Crystal record: Ca3Ir2Ge4 (C2/m)

The starting structure is a calculated one from the Alexandria database (agm003337671).

Our DFT code relaxed the cell in r2SCAN, with our DFT code's soft PAW datasets, plane waves to 500 eV, Gaussian smearing of 0.1 eV. A copy was also relaxed with PBEsol (our DFT code) and the machine-learned potential SevenNet-l3i5.

Computing times, on virtual CPUs of a shared AMD EPYC server
Method | k-points | One run
r2SCAN (our DFT code) | 8×8×4 | 1.8 min on 1 CPU
r2SCAN (VASP) | 8×8×4 | not given
PBEsol (our DFT code) | 8×8×4 | 66 s on 1 CPU
r2SCAN+SOC (our DFT code) | 8×8×4 | 72 s on 4 CPUs
HSE06 (our DFT code) | 8×8×4 | 55 s on 8 CPUs
SevenNet-l3i5 | n/a | under 1 s on 1 CPU
One run is the wall time to compute the 9-atom cell from scratch, at fixed geometry with those k-points, plus any analysis of its bands, orbitals and charges, which differs between methods.

The density of states is a broadened average over interpolated bands, and can be 20% or more from the value at the Fermi level itself.

The crystal is monoclinic (C2/m). Its primitive cell in JSON:
{"lattice_angstrom": [[5.5102, -2.1558, -0.0043], [5.5102, 2.1558, -0.0043], [-2.4193, 0.0, 7.8262]], "species": ["Ca", "Ca", "Ca", "Ge", "Ge", "Ge", "Ge", "Ir", "Ir"], "fractional": [[0.0, 0.0, 0.0], [0.3869, 0.3869, 0.3052], [0.6131, 0.6131, 0.6948], [0.1034, 0.1034, 0.4057], [0.8966, 0.8966, 0.5943], [0.2781, 0.2781, 0.9203], [0.7219, 0.7219, 0.0797], [0.3089, 0.3089, 0.6382], [0.6911, 0.6911, 0.3618]]}

Property | Method and value
Formation energy (eV/atom) | r2SCAN gives −0.714, PBEsol gives −0.670, SevenNet-l3i5 gives −0.662
Volume per atom (Å³) | r2SCAN gives 20.65, PBEsol gives 20.18, SevenNet-l3i5 gives 21.08
Bulk modulus (GPa) | PBEsol gives 78, SevenNet-l3i5 gives 70
Density of states at E_F (states/eV per atom) | r2SCAN gives 0.41, PBEsol gives 0.42
Shear modulus (GPa) | PBEsol gives 44, SevenNet-l3i5 gives 25
Debye temperature from elasticity (K) | PBEsol gives 298, SevenNet-l3i5 gives 229

It has no band gap in r2SCAN, and the states at the Fermi level are mainly Ge p and Ir d. It has none in HSE06 either.

At 0 K, PBEsol finds no imaginary vibration at the zone centre.